Computed properties of SrRuCoO6 (P-31m)

SrRuCoO6 was derived from SrRuCoO6 (P312) by rearranging the Co and Ru atoms into a pattern of space group P-31m.

We optimised the atoms and lattice with plane-wave PBEsol in GPAW, keeping the symmetry. For comparison we relaxed it with the machine-learned potential MACE-MPA-0.

Computing times, on virtual CPUs of a shared Intel Xeon server
Method | k-points | One run
PBEsol (GPAW) | 7×7×3 | 87 min on 8 CPUs
HSE06 (VASP) | 4×4×2 | not given
MACE-MPA-0 | n/a | under 1 s on 1 CPU
One run is the wall time to compute the 18-atom cell from scratch, at fixed geometry with those k-points, plus any analysis of its bands, orbitals and charges, which differs between methods.

The density of states is a broadened average over interpolated bands, and can be 20% or more from the value at the Fermi level itself. The spins were started parallel, and another order may lie lower.

The crystal is trigonal (P-31m). Its primitive cell in POSCAR format:
SrRuCoO6
1.0
5.0663 0 0
-2.5332 4.3876 0
0 0 10.3969
O Co Ru Sr
12 2 2 2
Direct
0.0058 0.397 0.3474
0.0058 0.3802 0.8503
0.6117 0.6088 0.3474
0.6285 0.6256 0.8503
0.3999 0.0029 0.3474
0.3831 0.0029 0.8503
0.6117 0.0029 0.1526
0.6285 0.0029 0.6497
0.3999 0.397 0.1526
0.3831 0.3802 0.6497
0.0058 0.6088 0.1526
0.0058 0.6256 0.6497
0.3391 0.6696 0.25
0.6725 0.3362 0.25
0.3391 0.6696 0.75
0.6725 0.3362 0.75
0.0058 0.0029 0.0175
0.0058 0.0029 0.4825

At 0 K, MACE-MPA-0 finds it unstable, with imaginary vibration at the zone centre (down to 92i cm⁻¹). In PBEsol another ordering, of space group P312, lies 65 meV/atom lower.

Method | Formation energy (eV/atom) | Spin moment per atom (μB) | Volume per atom (Å³) | Density of states within 0.4 eV of E_F (states/eV per atom)
PBEsol | −1.404 | 0.20 | 12.84 | 0.57
MACE-MPA-0 | n/a | n/a | 13.50 | n/a

It has no band gap in PBEsol, and the states at the Fermi level are mainly Ru d, Co d and O p. PBEsol+DMFT in the program w2dynamics has no result, as its self-consistent loop didn't settle.